Relaxed structures: Nb3WSi2C6

Shear strain was applied to Nb3WSi2C6 between [11-20] and [0001]. The strain is the decrease of the right angle between them, in hundredths of a radian. Indices refer to the conventional cell of the ordered crystal (P3m1). Only the atoms relaxed in the strained cells.

Nb3WSi2C6 (P3m1), relaxed in PBEsol (GPAW):
{"group": "P3m1", "cell": {"a": 3.213, "c": 16.766}, "sites": [["C", "1a", 0, 0, 0.216], ["C", "1a", 0, 0, 0.537], ["C", "1b", "1/3", "2/3", 0.3902], ["C", "1b", "1/3", "2/3", 0.8614], ["C", "1c", "2/3", "1/3", 0.0398], ["C", "1c", "2/3", "1/3", 0.7128], ["Nb", "1a", 0, 0, 0.337], ["Nb", "1b", "1/3", "2/3", 0.9918], ["Nb", "1c", "2/3", "1/3", 0.1643], ["Si", "1b", "1/3", "2/3", 0.5033], ["Si", "1c", "2/3", "1/3", 0.8306], ["W", "1a", 0, 0, 0.6622]]}

Nb3WSi2C6 (P3m1), +1.5% shear strain between [11-20] and [0001], relaxed in r2SCAN (VASP):
12
Lattice="1.6177 0.0121 2.8019 1.6177 0.0121 -2.8019 0.127 16.8246 0" pbc="T T T"
C 1.688 6.588 -0.936
Si 1.699 8.479 -0.934
C 1.702 14.489 -0.933
Nb 1.739 16.704 -0.934
C 3.255 3.667 0.001
Nb 0.073 5.683 -0.002
C 0.08 9.026 0
W 3.315 11.168 0
C 1.612 0.674 0.934
Nb 1.643 2.784 0.934
C 1.693 11.999 0.935
Si 1.707 13.972 0.935

Nb3WSi2C6 (P3m1), +1.5% shear strain between [11-20] and [0001], relaxed in PBEsol (GPAW):
12
Lattice="1.6067 0.012 2.7828 1.6067 0.012 -2.7828 0.1261 16.7649 0" pbc="T T T"
C 1.682 6.554 -0.931
Si 1.695 8.451 -0.93
C 1.692 14.452 -0.927
Nb 1.727 16.638 -0.926
C 3.219 3.645 0.004
Nb 0.078 5.649 -0.003
C 0.086 9.003 -0.002
W 3.294 11.125 -0.001
C 1.599 0.679 0.929
Nb 1.619 2.767 0.932
C 1.681 11.961 0.927
Si 1.696 13.937 0.928

Nb3WSi2C6 (P3m1), +3% shear strain between [11-20] and [0001], relaxed in r2SCAN (VASP):
12
Lattice="1.6177 0.0241 2.8019 1.6177 0.0241 -2.8019 0.2539 16.8246 0" pbc="T T T"
C 1.759 6.601 -0.94
Si 1.782 8.492 -0.935
C 1.787 14.501 -0.93
Nb 1.861 16.716 -0.931
C 3.273 3.693 -0.001
Nb 0.147 5.684 -0.006
C 0.161 9.026 -0.001
W 3.394 11.192 0.002
C 1.606 0.687 0.936
Nb 1.667 2.796 0.933
C 1.767 12.011 0.937
Si 1.795 13.983 0.938

Nb3WSi2C6 (P3m1), +3% shear strain between [11-20] and [0001], relaxed in PBEsol (GPAW):
12
Lattice="1.6067 0.024 2.7828 1.6067 0.024 -2.7828 0.2522 16.7649 0" pbc="T T T"
C 1.753 6.567 -0.935
Si 1.776 8.463 -0.928
C 1.771 14.464 -0.923
Nb 1.848 16.649 -0.925
C 3.248 3.671 -0.002
Nb 0.154 5.649 -0.007
C 0.164 9.003 0
W 3.366 11.149 0.003
C 1.593 0.691 0.93
Nb 1.654 2.778 0.925
C 1.748 11.973 0.931
Si 1.781 13.948 0.932
